Relaxed structures: Cd2STe

In Cd2STe, every Cd atom was replaced by Zn or Hg. Each began in the structure of Cd2STe, and the atoms and the lattice relaxed within its symmetry.

Hg2STe (P-4m2), held on the lattice of Cd2STe, relaxed in PBEsol (GPAW):
{"group": "P-4m2", "cell": {"a": 4.353, "c": 6.116}, "sites": [["Hg", "2g", 0, 0.5, 0.2225], ["S", "1a", 0, 0, 0], ["Te", "1c", 0.5, 0.5, 0.5]]}
